Computed properties of InPbS3 (C2/m)

InPbS3 was modelled from InGeS3 (C2/m) by replacing Ge by Pb.

Method
Structure relaxed by r2SCAN+D3(BJ) in the program VASP. Relaxed separately: rev-vdW-DF2 (VASP).

Computing times, on virtual CPUs of a shared Intel Xeon server
Method | k-points | One run
r2SCAN+D3(BJ) (VASP) | 9×9×3 | not given
r2SCAN+D3(BJ) (GPAW) | 9×9×3 | 13 min on 8 CPUs
rev-vdW-DF2 (VASP) | 9×9×3 | not given
r2SCAN+rVV10 (VASP) | 9×9×3 | not given
One run is the wall time to compute the 10-atom cell from scratch, at fixed geometry with those k-points, plus any analysis of its bands, orbitals and charges, which differs between methods.

The formation energy's elemental references include the S8 molecule. The density of states is a broadened average over interpolated bands, and can be 20% or more from the value at the Fermi level itself.

Structure
The crystal is monoclinic (C2/m). Its primitive cell in JSON:
{"lattice_angstrom": [[6.3489, -1.9632, -0.0611], [6.3489, 1.9632, -0.0611], [-0.281, 0.0, 10.126]], "species": ["S", "S", "S", "S", "S", "S", "Pb", "Pb", "In", "In"], "fractional": [[0.1471, 0.1471, 0.9601], [0.8529, 0.8529, 0.0399], [0.3092, 0.3092, 0.3984], [0.6908, 0.6908, 0.6016], [0.4061, 0.4061, 0.7408], [0.5939, 0.5939, 0.2592], [0.4032, 0.4032, 0.183], [0.5968, 0.5968, 0.817], [0.0987, 0.0987, 0.4384], [0.9013, 0.9013, 0.5616]]}

Properties
Property | r2SCAN+D3(BJ) | rev-vdW-DF2
Formation energy (eV/atom) | −0.360 | −0.270
Volume per atom (Å³) | 25.24 | 25.37
Density of states at E_F (states/eV per atom) | 0.08 | 0.17

It has no band gap in r2SCAN+D3(BJ), and the states at the Fermi level are mainly S p.